Relaxed structures: La2Ir4Ge3Si

In La2Ir4Ge3Si, one Ge atom in 9 (4-fold site) was replaced by Al, Zn or Ga. All runs used one cell of 30 atoms, in which the atoms and the lattice relaxed.

La2Ir4Ge3Si (C222), relaxed in r2SCAN (VASP):
{"group": "C222", "cell": {"a": 6.035, "b": 6.041, "c": 10.132}, "sites": [["Ge", "2c", 0, 0.5, 0.5], ["Ge", "4k", 0.25, 0.25, 0.8693], ["Ir", "2a", 0, 0, 0], ["Ir", "2b", 0, 0.5, 0], ["Ir", "4k", 0.25, 0.25, 0.6229], ["La", "4k", 0.25, 0.25, 0.2568], ["Si", "2d", 0, 0, 0.5]]}

La2Ir4Ge3Si (C222), relaxed in PBEsol (VASP):
{"group": "C222", "cell": {"a": 5.992, "b": 5.997, "c": 10.083}, "sites": [["Ge", "2c", 0, 0.5, 0.5], ["Ge", "4k", 0.25, 0.25, 0.8683], ["Ir", "2a", 0, 0, 0], ["Ir", "2b", 0, 0.5, 0], ["Ir", "4k", 0.25, 0.25, 0.6233], ["La", "4k", 0.25, 0.25, 0.2564], ["Si", "2d", 0, 0, 0.5]]}

La2Ir4Ge3Si (C222), relaxed in SG4 (VASP):
{"group": "C222", "cell": {"a": 5.983, "b": 5.988, "c": 10.079}, "sites": [["Ge", "2c", 0, 0.5, 0.5], ["Ge", "4k", 0.25, 0.25, 0.8681], ["Ir", "2a", 0, 0, 0], ["Ir", "2b", 0, 0.5, 0], ["Ir", "4k", 0.25, 0.25, 0.6234], ["La", "4k", 0.25, 0.25, 0.2564], ["Si", "2d", 0, 0, 0.5]]}

Al substituting for Ge (4-fold site) in La2Ir4Ge3Si (C222), 1 in 9, relaxed in r2SCAN (VASP):
{"group": "C222", "cell": {"a": 6.018, "b": 18.023, "c": 10.207}, "sites": [["Al", "2c", 0, 0.5, 0.5], ["Ge", "4h", 0, 0.1659, 0.5], ["Ge", "4k", 0.25, 0.25, 0.1324], ["Ge", "8l", 0.2485, 0.4164, 0.8707], ["Ir", "2a", 0, 0, 0], ["Ir", "2b", 0, 0.5, 0], ["Ir", "4g", 0, 0.1672, 0], ["Ir", "4g", 0, 0.3325, 0], ["Ir", "4k", 0.25, 0.25, 0.3789], ["Ir", "8l", 0.2492, 0.0826, 0.6263], ["La", "4k", 0.25, 0.25, 0.7412], ["La", "8l", 0.2481, 0.0833, 0.2541], ["Si", "2d", 0, 0, 0.5], ["Si", "4h", 0, 0.3372, 0.5]]}

Al substituting for Ge (4-fold site) in La2Ir4Ge3Si (C222), 1 in 9, relaxed in PBEsol (VASP):
{"group": "C222", "cell": {"a": 5.975, "b": 17.9, "c": 10.158}, "sites": [["Al", "2c", 0, 0.5, 0.5], ["Ge", "4h", 0, 0.166, 0.5], ["Ge", "4k", 0.25, 0.25, 0.1336], ["Ge", "8l", 0.2485, 0.4164, 0.8699], ["Ir", "2a", 0, 0, 0], ["Ir", "2b", 0, 0.5, 0], ["Ir", "4g", 0, 0.1673, 0], ["Ir", "4g", 0, 0.3324, 0], ["Ir", "4k", 0.25, 0.25, 0.3783], ["Ir", "8l", 0.2487, 0.0827, 0.6268], ["La", "4k", 0.25, 0.25, 0.7417], ["La", "8l", 0.2483, 0.0833, 0.2537], ["Si", "2d", 0, 0, 0.5], ["Si", "4h", 0, 0.3368, 0.5]]}

Al substituting for Ge (4-fold site) in La2Ir4Ge3Si (C222), 1 in 9, relaxed in SG4 (VASP):
{"group": "C222", "cell": {"a": 5.966, "b": 17.873, "c": 10.153}, "sites": [["Al", "2c", 0, 0.5, 0.5], ["Ge", "4h", 0, 0.1658, 0.5], ["Ge", "4k", 0.25, 0.25, 0.134], ["Ge", "8l", 0.2486, 0.4163, 0.8697], ["Ir", "2a", 0, 0, 0], ["Ir", "2b", 0, 0.5, 0], ["Ir", "4g", 0, 0.1673, 0], ["Ir", "4g", 0, 0.3324, 0], ["Ir", "4k", 0.25, 0.25, 0.3784], ["Ir", "8l", 0.2487, 0.0827, 0.6269], ["La", "4k", 0.25, 0.25, 0.7416], ["La", "8l", 0.2484, 0.0833, 0.2537], ["Si", "2d", 0, 0, 0.5], ["Si", "4h", 0, 0.3368, 0.5]]}

Zn substituting for Ge (4-fold site) in La2Ir4Ge3Si (C222), 1 in 9, relaxed in r2SCAN (VASP):
{"group": "C222", "cell": {"a": 6.021, "b": 18.035, "c": 10.195}, "sites": [["Ge", "4h", 0, 0.1668, 0.5], ["Ge", "4k", 0.25, 0.25, 0.1317], ["Ge", "8l", 0.2484, 0.4166, 0.8704], ["Ir", "2a", 0, 0, 0], ["Ir", "2b", 0, 0.5, 0], ["Ir", "4g", 0, 0.1668, 0], ["Ir", "4g", 0, 0.3328, 0], ["Ir", "4k", 0.25, 0.25, 0.3785], ["Ir", "8l", 0.2468, 0.0837, 0.6265], ["La", "4k", 0.25, 0.25, 0.7425], ["La", "8l", 0.2479, 0.0832, 0.2553], ["Si", "2d", 0, 0, 0.5], ["Si", "4h", 0, 0.3367, 0.5], ["Zn", "2c", 0, 0.5, 0.5]]}

Zn substituting for Ge (4-fold site) in La2Ir4Ge3Si (C222), 1 in 9, relaxed in PBEsol (VASP):
{"group": "C222", "cell": {"a": 5.976, "b": 17.904, "c": 10.15}, "sites": [["Ge", "4h", 0, 0.1665, 0.5], ["Ge", "4k", 0.25, 0.25, 0.1333], ["Ge", "8l", 0.2485, 0.4164, 0.8698], ["Ir", "2a", 0, 0, 0], ["Ir", "2b", 0, 0.5, 0], ["Ir", "4g", 0, 0.1671, 0], ["Ir", "4g", 0, 0.3326, 0], ["Ir", "4k", 0.25, 0.25, 0.3783], ["Ir", "8l", 0.2467, 0.0835, 0.6272], ["La", "4k", 0.25, 0.25, 0.7425], ["La", "8l", 0.2482, 0.0831, 0.2548], ["Si", "2d", 0, 0, 0.5], ["Si", "4h", 0, 0.3366, 0.5], ["Zn", "2c", 0, 0.5, 0.5]]}

Zn substituting for Ge (4-fold site) in La2Ir4Ge3Si (C222), 1 in 9, relaxed in SG4 (VASP):
{"group": "C222", "cell": {"a": 5.966, "b": 17.875, "c": 10.146}, "sites": [["Ge", "4h", 0, 0.1663, 0.5], ["Ge", "4k", 0.25, 0.25, 0.1338], ["Ge", "8l", 0.2485, 0.4163, 0.8697], ["Ir", "2a", 0, 0, 0], ["Ir", "2b", 0, 0.5, 0], ["Ir", "4g", 0, 0.1672, 0], ["Ir", "4g", 0, 0.3325, 0], ["Ir", "4k", 0.25, 0.25, 0.3786], ["Ir", "8l", 0.2469, 0.0834, 0.6274], ["La", "4k", 0.25, 0.25, 0.7422], ["La", "8l", 0.2481, 0.0831, 0.2547], ["Si", "2d", 0, 0, 0.5], ["Si", "4h", 0, 0.3367, 0.5], ["Zn", "2c", 0, 0.5, 0.5]]}

Ga substituting for Ge (4-fold site) in La2Ir4Ge3Si (C222), 1 in 9, relaxed in r2SCAN (VASP):
{"group": "C222", "cell": {"a": 6.028, "b": 18.063, "c": 10.177}, "sites": [["Ga", "2c", 0, 0.5, 0.5], ["Ge", "4h", 0, 0.167, 0.5], ["Ge", "4k", 0.25, 0.25, 0.1311], ["Ge", "8l", 0.2491, 0.4167, 0.8699], ["Ir", "2a", 0, 0, 0], ["Ir", "2b", 0, 0.5, 0], ["Ir", "4g", 0, 0.1667, 0], ["Ir", "4g", 0, 0.3331, 0], ["Ir", "4k", 0.25, 0.25, 0.3774], ["Ir", "8l", 0.248, 0.0837, 0.6251], ["La", "4k", 0.25, 0.25, 0.743], ["La", "8l", 0.2488, 0.0832, 0.2558], ["Si", "2d", 0, 0, 0.5], ["Si", "4h", 0, 0.3351, 0.5]]}

Ga substituting for Ge (4-fold site) in La2Ir4Ge3Si (C222), 1 in 9, relaxed in PBEsol (VASP):
{"group": "C222", "cell": {"a": 5.985, "b": 17.934, "c": 10.128}, "sites": [["Ga", "2c", 0, 0.5, 0.5], ["Ge", "4h", 0, 0.1668, 0.5], ["Ge", "4k", 0.25, 0.25, 0.1324], ["Ge", "8l", 0.2492, 0.4166, 0.8691], ["Ir", "2a", 0, 0, 0], ["Ir", "2b", 0, 0.5, 0], ["Ir", "4g", 0, 0.1669, 0], ["Ir", "4g", 0, 0.333, 0], ["Ir", "4k", 0.25, 0.25, 0.3771], ["Ir", "8l", 0.2478, 0.0836, 0.6257], ["La", "4k", 0.25, 0.25, 0.7432], ["La", "8l", 0.249, 0.0832, 0.2553], ["Si", "2d", 0, 0, 0.5], ["Si", "4h", 0, 0.3351, 0.5]]}

Ga substituting for Ge (4-fold site) in La2Ir4Ge3Si (C222), 1 in 9, relaxed in SG4 (VASP):
{"group": "C222", "cell": {"a": 5.976, "b": 17.906, "c": 10.124}, "sites": [["Ga", "2c", 0, 0.5, 0.5], ["Ge", "4h", 0, 0.1668, 0.5], ["Ge", "4k", 0.25, 0.25, 0.1327], ["Ge", "8l", 0.2492, 0.4166, 0.8689], ["Ir", "2a", 0, 0, 0], ["Ir", "2b", 0, 0.5, 0], ["Ir", "4g", 0, 0.1669, 0], ["Ir", "4g", 0, 0.3329, 0], ["Ir", "4k", 0.25, 0.25, 0.3772], ["Ir", "8l", 0.2478, 0.0836, 0.6258], ["La", "4k", 0.25, 0.25, 0.7431], ["La", "8l", 0.249, 0.0832, 0.2552], ["Si", "2d", 0, 0, 0.5], ["Si", "4h", 0, 0.3351, 0.5]]}
